Relaxed structures: RuO2

Biaxial strain was applied to RuO2 in the (001) plane. Positive strain is tensile. The atoms and the rest of the lattice relaxed, so that the only stress is the imposed one.

RuO2 (P42/mnm), -1.2% biaxial strain in the (001) plane, relaxed in PBEsol (Quantum ESPRESSO):
{"group": "P4_2/mnm", "cell": {"a": 4.409, "c": 3.12}, "sites": [["O", "4f", 0.1925, 0.8075, 0.5], ["Ru", "2a", 0, 0, 0]]}

RuO2 (P42/mnm), -2.4% biaxial strain in the (001) plane, relaxed in PBEsol (Quantum ESPRESSO):
{"group": "P4_2/mnm", "cell": {"a": 4.355, "c": 3.146}, "sites": [["O", "4f", 0.1912, 0.8088, 0.5], ["Ru", "2a", 0, 0, 0]]}

RuO2 (P42/mnm), -3.6% biaxial strain in the (001) plane, relaxed in PBEsol (Quantum ESPRESSO):
{"group": "P4_2/mnm", "cell": {"a": 4.302, "c": 3.173}, "sites": [["O", "4f", 0.1899, 0.8101, 0.5], ["Ru", "2a", 0, 0, 0]]}

RuO2 (P42/mnm), -3.6% biaxial strain in the (001) plane, other dimensions held, relaxed in PBEsol (Quantum ESPRESSO):
{"group": "P4_2/mnm", "cell": {"a": 4.302, "c": 3.093}, "sites": [["O", "4f", 0.1915, 0.8085, 0.5], ["Ru", "2a", 0, 0, 0]]}
